Relaxed structures: Pb2Zn2S3Te

Hydrostatic pressure was applied to Pb2Zn2S3Te. The atoms and the lattice relaxed at each pressure.

Pb2Zn2S3Te (Amm2), unstable to distortion according to a learned potential, relaxed in vdW-DF-cx (SIESTA):
{"group": "Amm2", "cell": {"a": 4.105, "b": 9.049, "c": 11.769}, "sites": [["Pb", "2a", 0, 0, 0.5788], ["Pb", "2a", 0, 0, 0.9635], ["S", "2b", 0.5, 0, 0.792], ["S", "4d", 0, 0.1979, 0.1473], ["Te", "2b", 0.5, 0, 0.3863], ["Zn", "4e", 0.5, 0.2303, 0.2424]]}

Pb2Zn2S3Te (Amm2), at 1 GPa, relaxed in HSE06 (VASP):
{"group": "Amm2", "cell": {"a": 4.093, "b": 9.113, "c": 11.752}, "sites": [["Pb", "2a", 0, 0, 0.5772], ["Pb", "2a", 0, 0, 0.9659], ["S", "2b", 0.5, 0, 0.7972], ["S", "4d", 0, 0.202, 0.1449], ["Te", "2b", 0.5, 0, 0.386], ["Zn", "4e", 0.5, 0.229, 0.2419]]}

Pb2Zn2S3Te (Amm2), at 1 GPa, relaxed in PBEsol (VASP):
{"group": "Amm2", "cell": {"a": 4.045, "b": 8.968, "c": 11.634}, "sites": [["Pb", "2a", 0, 0, 0.5804], ["Pb", "2a", 0, 0, 0.9634], ["S", "2b", 0.5, 0, 0.7928], ["S", "4d", 0, 0.1986, 0.1458], ["Te", "2b", 0.5, 0, 0.3871], ["Zn", "4e", 0.5, 0.2281, 0.2424]]}

Pb2Zn2S3Te (Amm2), at 1 GPa, relaxed in r2SCAN (VASP):
{"group": "Amm2", "cell": {"a": 4.07, "b": 9.033, "c": 11.826}, "sites": [["Pb", "2a", 0, 0, 0.576], ["Pb", "2a", 0, 0, 0.9657], ["S", "2b", 0.5, 0, 0.7965], ["S", "4d", 0, 0.2007, 0.1465], ["Te", "2b", 0.5, 0, 0.385], ["Zn", "4e", 0.5, 0.2298, 0.2419]]}

Pb2Zn2S3Te (Amm2), at 1 GPa, relaxed in vdW-DF-cx (SIESTA):
{"group": "Amm2", "cell": {"a": 4.075, "b": 8.969, "c": 11.737}, "sites": [["Pb", "2a", 0, 0, 0.5801], ["Pb", "2a", 0, 0, 0.9623], ["S", "2b", 0.5, 0, 0.7905], ["S", "4d", 0, 0.1961, 0.1471], ["Te", "2b", 0.5, 0, 0.3877], ["Zn", "4e", 0.5, 0.2289, 0.2426]]}

Pb2Zn2S3Te (Amm2), at 2 GPa, relaxed in HSE06 (VASP):
{"group": "Amm2", "cell": {"a": 4.067, "b": 9.035, "c": 11.693}, "sites": [["Pb", "2a", 0, 0, 0.5794], ["Pb", "2a", 0, 0, 0.9644], ["S", "2b", 0.5, 0, 0.795], ["S", "4d", 0, 0.2001, 0.1446], ["Te", "2b", 0.5, 0, 0.3875], ["Zn", "4e", 0.5, 0.2276, 0.2422]]}

Pb2Zn2S3Te (Amm2), at 2 GPa, relaxed in PBEsol (VASP):
{"group": "Amm2", "cell": {"a": 4.017, "b": 8.885, "c": 11.597}, "sites": [["Pb", "2a", 0, 0, 0.5818], ["Pb", "2a", 0, 0, 0.9621], ["S", "2b", 0.5, 0, 0.7912], ["S", "4d", 0, 0.1967, 0.1456], ["Te", "2b", 0.5, 0, 0.3883], ["Zn", "4e", 0.5, 0.2271, 0.2427]]}

Pb2Zn2S3Te (Amm2), at 2 GPa, relaxed in r2SCAN (VASP):
{"group": "Amm2", "cell": {"a": 4.044, "b": 8.958, "c": 11.767}, "sites": [["Pb", "2a", 0, 0, 0.5787], ["Pb", "2a", 0, 0, 0.9639], ["S", "2b", 0.5, 0, 0.7941], ["S", "4d", 0, 0.1986, 0.146], ["Te", "2b", 0.5, 0, 0.3869], ["Zn", "4e", 0.5, 0.2274, 0.2422]]}

Pb2Zn2S3Te (Amm2), at 2 GPa, relaxed in vdW-DF-cx (SIESTA):
{"group": "Amm2", "cell": {"a": 4.045, "b": 8.885, "c": 11.714}, "sites": [["Pb", "2a", 0, 0, 0.5813], ["Pb", "2a", 0, 0, 0.9608], ["S", "2b", 0.5, 0, 0.7892], ["S", "4d", 0, 0.1941, 0.147], ["Te", "2b", 0.5, 0, 0.389], ["Zn", "4e", 0.5, 0.228, 0.2429]]}

Pb2Zn2S3Te (Amm2), at 3 GPa, relaxed in HSE06 (VASP):
{"group": "Amm2", "cell": {"a": 4.041, "b": 8.958, "c": 11.653}, "sites": [["Pb", "2a", 0, 0, 0.5807], ["Pb", "2a", 0, 0, 0.9633], ["S", "2b", 0.5, 0, 0.7935], ["S", "4d", 0, 0.1984, 0.1444], ["Te", "2b", 0.5, 0, 0.3885], ["Zn", "4e", 0.5, 0.2267, 0.2425]]}

Pb2Zn2S3Te (Amm2), at 3 GPa, relaxed in PBEsol (VASP):
{"group": "Amm2", "cell": {"a": 3.957, "b": 8.779, "c": 11.65}, "sites": [["Pb", "2a", 0, 0, 0.5839], ["Pb", "2a", 0, 0, 0.9616], ["S", "2b", 0.5, 0, 0.7882], ["S", "4d", 0, 0.194, 0.1448], ["Te", "2b", 0.5, 0, 0.3899], ["Zn", "4e", 0.5, 0.2255, 0.2434]]}

Pb2Zn2S3Te (Amm2), at 3 GPa, relaxed in r2SCAN (VASP):
{"group": "Amm2", "cell": {"a": 4.019, "b": 8.888, "c": 11.721}, "sites": [["Pb", "2a", 0, 0, 0.58], ["Pb", "2a", 0, 0, 0.9628], ["S", "2b", 0.5, 0, 0.7926], ["S", "4d", 0, 0.1971, 0.1458], ["Te", "2b", 0.5, 0, 0.388], ["Zn", "4e", 0.5, 0.2266, 0.2426]]}

Pb2Zn2S3Te (Amm2), at 3 GPa, relaxed in vdW-DF-cx (SIESTA):
{"group": "Amm2", "cell": {"a": 4.012, "b": 8.806, "c": 11.709}, "sites": [["Pb", "2a", 0, 0, 0.5825], ["Pb", "2a", 0, 0, 0.9599], ["S", "2b", 0.5, 0, 0.7879], ["S", "4d", 0, 0.1924, 0.1467], ["Te", "2b", 0.5, 0, 0.3901], ["Zn", "4e", 0.5, 0.2271, 0.2431]]}
